Relaxed structures: Ga2PAs

In Ga2PAs, every Ga atom was replaced by Al or In. Each began in the structure of Ga2PAs, and the atoms and the lattice relaxed within its symmetry.

Al2PAs (P-4m2), relaxed in LDA (VASP):
{"group": "P-4m2", "cell": {"a": 3.919, "c": 5.542}, "sites": [["Al", "2g", 0, 0.5, 0.2585], ["As", "1a", 0, 0, 0], ["P", "1c", 0.5, 0.5, 0.5]]}

Al2PAs (P-4m2), held on the lattice of Ga2PAs, relaxed in LDA (VASP):
{"group": "P-4m2", "cell": {"a": 3.892, "c": 5.501}, "sites": [["Al", "2g", 0, 0.5, 0.2586], ["As", "1a", 0, 0, 0], ["P", "1c", 0.5, 0.5, 0.5]]}
